Crystal record: B2CS (I-42d)

The starting structure is a calculated one from the Alexandria database (agm002794840).

Structure relaxed by r2SCAN in the program VASP. Also run on that structure: the hybrid HSE06 (VASP).

Computing times, on virtual CPUs of a shared Intel Xeon server
Method | k-points | One run
r2SCAN (VASP) | 8×8×8 | not given
SCAN (GPAW) | 8×8×8 | 2.2 min on 2 CPUs
LMBJ (VASP) | 8×8×8 | not given
M05 (VASP) | 5×5×5 | not given
HSE06 (VASP) | 5×5×5 | not given
RPA@r2SCAN (VASP) | n/a | not given
One run is the wall time to compute the 8-atom cell from scratch, at fixed geometry with those k-points, plus any analysis of its bands, orbitals and charges, which differs between methods. The RPA's time for a cell covers about twenty starts of its program, on the primitive cell and several k-meshes, which count as one run.

The formation energy's elemental references include diamond-cubic C and the S8 molecule. A mobility here is the drift mobility that phonons alone allow, with no impurities, defects or alloy disorder; a Hall mobility can be 0.6 to 2 times that. It is from the Boltzmann equation at the r2SCAN geometry, with bands fitted to a separate HSE06 run and spin–orbit coupling added. The phonons and couplings are PBEsol's, as the program for them takes no meta-GGA. The phonons are adjusted to match the speeds of sound and zone-centre vibrations of r2SCAN (VASP), and PBEsol's permittivity is lowered by a rule tuned to measured ones. In tests with r2SCAN the mobility was 0.7 to 1.2 times the highest measured one for the purest crystals (Si, Ge, GaAs and InP). Across 33 crystals this ratio was typically 1.3, as it was with PBEsol, and between 0.8 and 5 in four cases out of five. A change of under about 10% can be numerical. For electrons, two kinds of valley lie so close in energy that HSE06's usual error could change the mobility greatly.

Band gap (eV): r2SCAN gives 1.64, HSE06 gives 2.24
Formation energy (eV/atom): r2SCAN gives −0.262
Volume per atom (Å³): r2SCAN gives 8.82
Electron mobility at 300 K (mean over directions), in cm²/(V s): r2SCAN gives 547

In r2SCAN the valence edge is mainly C p, S p and B p; the conduction edge is mainly B p and S s. M05 typically makes a semiconductor's gap 0.8 eV too wide. The hybrid M05 in the program VASP disagrees on the band gap, giving 3.04 eV. The machine-learned potential MACE-MPA-0 disagrees on the formation energy, giving −0.113 eV/atom.

At 0 K, r2SCAN finds no imaginary vibration at the zone centre. The RPA's numerical error is about 5 meV per atom in a crystal with a clear gap and 15 in one without, or at times three times that, so it doesn't resolve smaller differences. In RPA@r2SCAN (VASP), at the r2SCAN geometry, this crystal's formation energy from the elements is −0.333 eV/atom.

The crystal is tetragonal (I-42d). Its primitive cell in fractional coordinates:
a, b, c = 5.042, 5.042, 5.042 Å; α, β, γ = 131.42°, 131.42°, 71.15°
B 0.6894 0.625 0.5644
B 0.375 0.9394 0.0644
B 0.0606 0.125 0.4356
B 0.875 0.3106 0.9356
C 0.75 0.25 0.5
C 0 0 0
S 0.25 0.75 0.5
S 0.5 0.5 0